Monoclinic Ba7CaPb16 from first principles

This crystal was derived from BaSi2 (Pnma) by replacing Si by Pb, then replacing 12.5% of the Ba by Ca in an ordered pattern.

How was it computed?
The DFT code relaxed the cell in r2SCAN, with the DFT code's soft PAW datasets, plane waves to 500 eV, Gaussian smearing of 0.1 eV. A copy was also relaxed with the hybrid HSE06 and PBEsol.

Computing times, on virtual CPUs of a shared AMD EPYC server
Method | k-points | One run
r2SCAN | 3×4×3 | 4.8 min on 6 CPUs
PBEsol | 3×4×3 | 4.4 min on 2 CPUs
HSE06 | 3×4×3 | 3.6 min on 16 CPUs
HISS | 3×4×3 | 4.3 min on 12 CPUs
One run is the wall time to compute the 24-atom cell from scratch, at fixed geometry with those k-points, plus any analysis of its bands, orbitals and charges, which differs between methods.

Spin-orbit coupling is left out of the properties listed below, though the crystal holds Pb.

Where are the atoms?
data_Ba7CaPb16
_symmetry_space_group_name_H-M 'Pm'
_symmetry_Int_Tables_number 6
_cell_length_a 9.881
_cell_length_b 7.406
_cell_length_c 12.377
_cell_angle_alpha 90
_cell_angle_beta 90.44
_cell_angle_gamma 90
loop_
_atom_site_label
_atom_site_fract_x
_atom_site_fract_y
_atom_site_fract_z
Pb1 0.69 0 0.9413
Pb2 0.3146 0.5 0.0486
Pb3 0.8013 0.5 0.4447
Pb4 0.2047 0 0.5643
Pb5 0.9507 0 0.1027
Pb6 0.058 0.5 0.8912
Pb7 0.5337 0.5 0.6027
Pb8 0.4567 0 0.4079
Pb9 0.6902 0.2079 0.1581
Pb10 0.3204 0.2893 0.8327
Pb11 0.7937 0.2882 0.6601
Pb12 0.1927 0.206 0.3464
Ca1 0.5189 0 0.6916
Ba1 0.4799 0.5 0.3095
Ba2 0.9883 0.5 0.1866
Ba3 0.0171 0 0.8126
Ba4 0.8527 0 0.4125
Ba5 0.1325 0.5 0.5884
Ba6 0.6518 0.5 0.9101
Ba7 0.3549 0 0.0907

What is known of its stability?
At 0 K, the machine-learned potential PET-MAD-S 1.6 finds no imaginary vibration in a supercell of 48 atoms.

What does the calculation predict?
Method | Band gap (eV) | Formation energy (eV/atom) | Volume per atom (Å³)
r2SCAN | 0.02 | −0.604 | 37.74
HSE06 | 0.07 | −0.525 | 37.76
PBEsol | 0.00 | −0.473 | 34.88